Computed properties of CoPdNi2Ge4 (Pm)

The starting structure is that of NiGe (Pnma), with 1/4 of the Ni replaced by Co and 1/4 of the Ni replaced by Pd in one ordered arrangement.

We optimised the atoms and lattice with plane-wave PBEsol in GPAW, keeping the symmetry. For comparison we relaxed it with the machine-learned potential PET-OMat-S.

Computing times, on virtual CPUs of a shared server
Method | k-points | One run
PBEsol (GPAW) | 6×10×6 | 2 min on 8 CPUs
r2SCAN (VASP) | 6×10×6 | not given
PET-OMat-S | n/a | under 1 s on 1 CPU
One run is the wall time to compute the 8-atom cell from scratch, at fixed geometry with those k-points, plus any analysis of its bands, orbitals and charges, which differs between methods.

The density of states is a broadened average over interpolated bands, and can be 20% or more from the value at the Fermi level itself. The properties listed below are for a state with no moment on Co or Ni.

The crystal is monoclinic (Pm). Its primitive cell in fractional coordinates:
a, b, c = 5.429, 3.406, 5.927 Å; α, β, γ = 90°, 89.7°, 90°
Co 0.504 0 0.6866
Ni 0.4893 0.5 0.3069
Ni 0.9984 0.5 0.1965
Ge 0.6825 0 0.0913
Ge 0.3308 0.5 0.9199
Ge 0.1955 0 0.4128
Ge 0.7932 0.5 0.5734
Pd 0.0063 0 0.8125

Property | PBEsol | PET-OMat-S
Formation energy (eV/atom) | −0.383 | −0.299
Volume per atom (Å³) | 13.70 | 14.26
Bulk modulus (GPa) | n/a | 138
Density of states at E_F (states/eV per atom) | 0.33 | n/a

It has no band gap in PBEsol, and the states at the Fermi level are mainly Co d and Ni d.

At 0 K, PET-OMat-S finds no imaginary vibration in a supercell of 16 atoms.